Relaxed structures: SiC

In SiC, every Si atom was replaced by Nb or Hf. Each began in the structure of SiC, and the atoms and the lattice relaxed within its symmetry.

HfC (R3m), relaxed in PBE (ABINIT):
{"group": "R3m", "cell": {"a": 3.633, "c": 41.706}, "sites": [["C", "3a", 0, 0, 0.0017], ["C", "3a", 0, 0, 0.1337], ["C", "3a", 0, 0, 0.3999], ["C", "3a", 0, 0, 0.6009], ["C", "3a", 0, 0, 0.8693], ["Hf", "3a", 0, 0, 0.0811], ["Hf", "3a", 0, 0, 0.3485], ["Hf", "3a", 0, 0, 0.5495], ["Hf", "3a", 0, 0, 0.8166], ["Hf", "3a", 0, 0, 0.9489]]}
